Relaxed structures: Hf2ZnSi

Films of Hf2ZnSi were cut with (010), (100) or (110) faces. Each has the bulk's composition, and bare surfaces. Indices refer to the conventional cell of the ordered crystal (P21/m). The in-plane lattice was held at the bulk's, and all atoms relaxed.

Hf2ZnSi (P21/m), relaxed in PBEsol:
{"group": "P2_1/m", "cell": {"a": 5.297, "b": 3.696, "c": 7.538, "beta": 110.06}, "sites": [["Hf", "2e", 0.2116, 0.75, 0.4246], ["Hf", "2e", 0.2752, 0.25, 0.0707], ["Si", "2e", 0.1368, 0.75, 0.79], ["Zn", "2e", 0.3713, 0.25, 0.7112]]}

The (010) surface of Hf2ZnSi (P21/m), 9.2 Å film, relaxed in r2SCAN:
20
Lattice="7.5925 0.0192 0 -1.8241 5.0041 0 0 0 20.4004" pbc="T T F"
Zn 4.768 1.855 6.311
Si 0.069 4.211 6.395
Hf 0.068 1.395 6.601
Hf 2.856 3.977 6.638
Si 5.748 0.729 8.322
Hf 2.839 1.081 8.31
Hf 5.728 3.646 8.336
Zn 1.017 3.169 8.39
Hf 0.02 1.354 10.2
Zn 4.713 1.893 10.2
Hf 2.929 4.002 10.2
Si -0.011 4.355 10.2
Zn 1.017 3.169 12.01
Si 5.748 0.729 12.078
Hf 2.839 1.081 12.09
Hf 5.728 3.646 12.064
Hf 0.068 1.395 13.799
Hf 2.856 3.977 13.762
Si 0.069 4.211 14.005
Zn 4.768 1.855 14.089

The (010) surface of Hf2ZnSi (P21/m), 9.2 Å film, relaxed in PBEsol:
20
Lattice="7.5382 0.0046 0 -1.8206 4.9744 0 0 0 20.4004" pbc="T T F"
Zn 4.736 1.838 6.322
Si 0.063 4.175 6.412
Hf 0.086 1.374 6.623
Hf 2.833 3.927 6.662
Si 5.702 0.716 8.334
Hf 2.813 1.078 8.303
Hf 5.669 3.618 8.337
Zn 0.996 3.149 8.408
Hf 0.013 1.347 10.2
Zn 4.668 1.876 10.2
Hf 2.899 3.968 10.2
Si -0.024 4.341 10.2
Zn 0.996 3.149 11.992
Si 5.702 0.716 12.066
Hf 2.813 1.078 12.097
Hf 5.669 3.618 12.063
Hf 2.833 3.928 13.738
Hf 0.086 1.374 13.777
Si 0.063 4.175 13.988
Zn 4.736 1.839 14.078

The (100) surface of Hf2ZnSi (P21/m), 9.9 Å film, relaxed in r2SCAN:
16
Lattice="3.7092 0.0004 0 -0.0009 7.5925 0 0 0 21.6652" pbc="T T F"
Zn 2.783 1.217 6.355
Hf 2.782 5.638 7.069
Hf 0.928 3.039 7.337
Si 0.929 0.022 7.54
Si 2.783 3.885 9.098
Hf 2.783 0.981 9.323
Hf 0.928 5.792 9.656
Zn 0.928 2.844 10.233
Zn 2.782 6.831 11.433
Hf 2.783 3.883 12.009
Hf 0.928 1.101 12.342
Si 0.928 5.79 12.567
Si 2.783 2.061 14.125
Hf 2.782 6.636 14.328
Hf 0.928 4.037 14.596
Zn 0.928 0.866 15.31

The (100) surface of Hf2ZnSi (P21/m), 9.9 Å film, relaxed in PBEsol:
16
Lattice="3.6957 0.0004 0 -0.0009 7.5382 0 0 0 21.6652" pbc="T T F"
Zn 2.773 1.23 6.369
Hf 2.772 5.605 7.099
Hf 0.925 3.029 7.365
Si 0.925 0.042 7.574
Si 2.773 3.866 9.117
Hf 2.773 0.988 9.341
Hf 0.924 5.762 9.649
Zn 0.925 2.829 10.247
Zn 2.772 6.777 11.418
Hf 2.773 3.844 12.016
Hf 0.925 1.08 12.324
Si 0.924 5.74 12.549
Si 2.773 2.025 14.091
Hf 2.772 6.577 14.3
Hf 0.925 4.001 14.566
Zn 0.925 0.838 15.296

The (110) surface of Hf2ZnSi (P21/m), 8.9 Å film, relaxed in r2SCAN:
24
Lattice="7.5925 0.0149 0 -1.8237 6.229 0 0 0 21.678" pbc="T T F"
Si 5.592 0.901 6.726
Hf 2.922 1.475 6.793
Zn 4.852 3.204 7.366
Hf -0.018 2.688 7.892
Hf 5.775 5.756 7.892
Zn 1.028 5.227 7.973
Si 1.819 1.064 9.109
Hf 4.704 0.889 9.3
Hf 2.84 3.564 9.423
Si 5.739 3.371 9.692
Zn 4.723 5.395 10.388
Hf 0.088 4.961 10.701
Hf -0.073 1.699 10.977
Zn 2.885 1.279 11.29
Si 1.869 3.303 11.986
Hf 4.768 3.11 12.255
Hf 2.904 5.786 12.378
Si 5.789 5.611 12.569
Zn 6.58 1.447 13.705
Hf 1.833 0.919 13.787
Hf 0.033 3.972 13.786
Zn 2.756 3.47 14.312
Hf 4.686 5.2 14.885
Si 2.016 5.774 14.952

The (110) surface of Hf2ZnSi (P21/m), 8.9 Å film, relaxed in PBEsol:
24
Lattice="7.5382 0.0032 0 -1.8202 6.1971 0 0 0 21.678" pbc="T T F"
Si 5.515 0.847 6.76
Hf 2.839 1.465 6.828
Zn 4.798 3.175 7.358
Hf -0.032 2.638 7.891
Hf 5.731 5.707 7.887
Zn 1.04 5.172 7.964
Si 1.789 1.044 9.141
Hf 4.651 0.868 9.319
Hf 2.806 3.537 9.439
Si 5.689 3.339 9.685
Zn 4.685 5.364 10.372
Hf 0.096 4.923 10.696
Hf -0.091 1.699 10.982
Zn 2.858 1.262 11.306
Si 1.854 3.287 11.993
Hf 4.737 3.089 12.239
Hf 2.893 5.758 12.359
Si 5.755 5.582 12.537
Zn 6.503 1.454 13.714
Hf 1.812 0.919 13.791
Hf 0.037 3.984 13.787
Zn 2.746 3.451 14.32
Hf 4.704 5.161 14.85
Si 2.029 5.779 14.918
